Relaxed structures: HfTiSi2

Films of HfTiSi2 with (010) faces were cut to different thicknesses. Each has the bulk's composition, and bare surfaces. Indices refer to the conventional cell of the ordered crystal (Pmc21). The in-plane lattice was held at the bulk's, and all atoms relaxed.

HfTiSi2 (Pmc21), relaxed in PBE (GPAW):
{"group": "Pmc2_1", "cell": {"a": 3.725, "b": 5.149, "c": 6.758}, "sites": [["Hf", "2a", 0, 0.1215, 0.6752], ["Si", "2a", 0, 0.3967, 0.044], ["Si", "2b", 0.5, 0.1136, 0.957], ["Ti", "2b", 0.5, 0.3747, 0.3238]]}

The (010) surface of HfTiSi2 (Pmc21), 5.1 Å film, relaxed in PBE (GPAW):
8
Lattice="6.7584 0 0 0 3.7249 0 0 0 16.974" pbc="T T F"
Si 0.22 1.862 6.342
Hf 2.281 0 6.72
Si 6.46 0 7.761
Ti 4.555 1.862 7.961
Ti 1.176 1.862 9.013
Si 3.081 0 9.213
Hf 5.661 0 10.254
Si 3.599 1.862 10.632

The (010) surface of HfTiSi2 (Pmc21), 10.3 Å film, relaxed in PBE (GPAW):
16
Lattice="6.7584 0 0 0 3.7249 0 0 0 22.1167" pbc="T T F"
Si 0.159 1.862 6.382
Hf 2.255 0 6.612
Si 6.5 0 7.825
Ti 4.523 1.862 7.891
Si 3.077 0 9.055
Ti 1.219 1.862 9.117
Hf 5.617 0 10.361
Si 3.684 1.862 10.496
Si 0.305 1.862 11.62
Hf 2.238 0 11.756
Ti 4.599 1.862 12.999
Si 6.456 0 13.062
Ti 1.143 1.862 14.226
Si 3.121 0 14.292
Hf 5.634 0 15.505
Si 3.538 1.862 15.734

The (010) surface of HfTiSi2 (Pmc21), 15.4 Å film, relaxed in PBE (GPAW):
24
Lattice="6.7584 0 0 0 3.7249 0 0 0 27.2594" pbc="T T F"
Si 0.155 1.862 6.385
Hf 2.244 0 6.596
Si 6.493 0 7.828
Ti 4.529 1.862 7.883
Si 3.076 0 9.031
Ti 1.217 1.862 9.11
Hf 5.608 0 10.373
Si 3.679 1.862 10.475
Si 0.3 1.862 11.62
Hf 2.209 0 11.701
Ti 4.572 1.862 12.983
Si 6.468 0 13.076
Si 3.089 0 14.183
Ti 1.192 1.862 14.276
Hf 5.589 0 15.558
Si 3.68 1.862 15.639
Si 0.3 1.862 16.784
Hf 2.229 0 16.886
Ti 4.596 1.862 18.149
Si 6.455 0 18.229
Si 3.114 0 19.431
Ti 1.15 1.862 19.376
Hf 5.624 0 20.664
Si 3.534 1.862 20.875
